Relaxed structures: BaPb3

A uniaxial stress strained BaPb3 along [0001]. Positive strain is tensile. The atoms and the rest of the lattice relaxed, so that the only stress is the imposed one.

BaPb3 (R-3m), relaxed in TPSS (VASP):
{"group": "R-3m", "cell": {"a": 7.363, "c": 25.824}, "sites": [["Ba", "3a", 0, 0, 0], ["Ba", "6c", 0, 0, 0.2172], ["Pb", "9e", 0, 0.5, 0], ["Pb", "18h", 0.04, 0.52, 0.2232]]}

BaPb3 (R-3m), relaxed in PBE+D3(BJ) (CP2K):
{"group": "R-3m", "cell": {"a": 7.395, "c": 26.0}, "sites": [["Ba", "3a", 0, 0, 0], ["Ba", "6c", 0, 0, 0.2171], ["Pb", "9e", 0, 0.5, 0], ["Pb", "18h", 0.0392, 0.5196, 0.2233]]}

BaPb3 (R-3m), -2% uniaxial strain along [0001], relaxed in LDA (VASP):
{"group": "R-3m", "cell": {"a": 7.23, "c": 24.686}, "sites": [["Ba", "3a", 0, 0, 0], ["Ba", "6c", 0, 0, 0.2167], ["Pb", "9e", 0, 0.5, 0], ["Pb", "18h", 0.0393, 0.5197, 0.2233]]}

BaPb3 (R-3m), -2% uniaxial strain along [0001], relaxed in PBE+D3(BJ) (CP2K):
{"group": "R-3m", "cell": {"a": 7.436, "c": 25.483}, "sites": [["Ba", "3a", 0, 0, 0], ["Ba", "6c", 0, 0, 0.2168], ["Pb", "9e", 0, 0.5, 0], ["Pb", "18h", 0.04, 0.52, 0.2234]]}

BaPb3 (R-3m), -1% uniaxial strain along [0001], relaxed in LDA (VASP):
{"group": "R-3m", "cell": {"a": 7.209, "c": 24.937}, "sites": [["Ba", "3a", 0, 0, 0], ["Ba", "6c", 0, 0, 0.2169], ["Pb", "9e", 0, 0.5, 0], ["Pb", "18h", 0.039, 0.5195, 0.2233]]}

BaPb3 (R-3m), -1% uniaxial strain along [0001], relaxed in PBE+D3(BJ) (CP2K):
{"group": "R-3m", "cell": {"a": 7.414, "c": 25.743}, "sites": [["Ba", "3a", 0, 0, 0], ["Ba", "6c", 0, 0, 0.217], ["Pb", "9e", 0, 0.5, 0], ["Pb", "18h", 0.0396, 0.5198, 0.2234]]}

BaPb3 (R-3m), +1% uniaxial strain along [0001], relaxed in LDA (VASP):
{"group": "R-3m", "cell": {"a": 7.169, "c": 25.441}, "sites": [["Ba", "3a", 0, 0, 0], ["Ba", "6c", 0, 0, 0.2173], ["Pb", "9e", 0, 0.5, 0], ["Pb", "18h", 0.0381, 0.519, 0.2231]]}

BaPb3 (R-3m), +1% uniaxial strain along [0001], relaxed in PBE+D3(BJ) (CP2K):
{"group": "R-3m", "cell": {"a": 7.375, "c": 26.264}, "sites": [["Ba", "3a", 0, 0, 0], ["Ba", "6c", 0, 0, 0.2173], ["Pb", "9e", 0, 0.5, 0], ["Pb", "18h", 0.0387, 0.5194, 0.2233]]}

BaPb3 (R-3m), +2% uniaxial strain along [0001], relaxed in LDA (VASP):
{"group": "R-3m", "cell": {"a": 7.149, "c": 25.693}, "sites": [["Ba", "3a", 0, 0, 0], ["Ba", "6c", 0, 0, 0.2175], ["Pb", "9e", 0, 0.5, 0], ["Pb", "18h", 0.0375, 0.5188, 0.223]]}

BaPb3 (R-3m), +2% uniaxial strain along [0001], relaxed in TPSS (VASP):
{"group": "R-3m", "cell": {"a": 7.329, "c": 26.341}, "sites": [["Ba", "3a", 0, 0, 0], ["Ba", "6c", 0, 0, 0.2177], ["Pb", "9e", 0, 0.5, 0], ["Pb", "18h", 0.0391, 0.5195, 0.223]]}

BaPb3 (R-3m), +2% uniaxial strain along [0001], relaxed in PBE+D3(BJ) (CP2K):
{"group": "R-3m", "cell": {"a": 7.356, "c": 26.524}, "sites": [["Ba", "3a", 0, 0, 0], ["Ba", "6c", 0, 0, 0.2176], ["Pb", "9e", 0, 0.5, 0], ["Pb", "18h", 0.0382, 0.5191, 0.2232]]}

BaPb3 (R-3m), +2% uniaxial strain along [0001], other dimensions held, relaxed in LDA (VASP):
{"group": "R-3m", "cell": {"a": 7.189, "c": 25.693}, "sites": [["Ba", "3a", 0, 0, 0], ["Ba", "6c", 0, 0, 0.2173], ["Pb", "9e", 0, 0.5, 0], ["Pb", "18h", 0.0389, 0.5194, 0.2231]]}

BaPb3 (R-3m), +2% uniaxial strain along [0001], other dimensions held, relaxed in PBE+D3(BJ) (CP2K):
{"group": "R-3m", "cell": {"a": 7.394, "c": 26.524}, "sites": [["Ba", "3a", 0, 0, 0], ["Ba", "6c", 0, 0, 0.2174], ["Pb", "9e", 0, 0.5, 0], ["Pb", "18h", 0.0394, 0.5197, 0.2233]]}
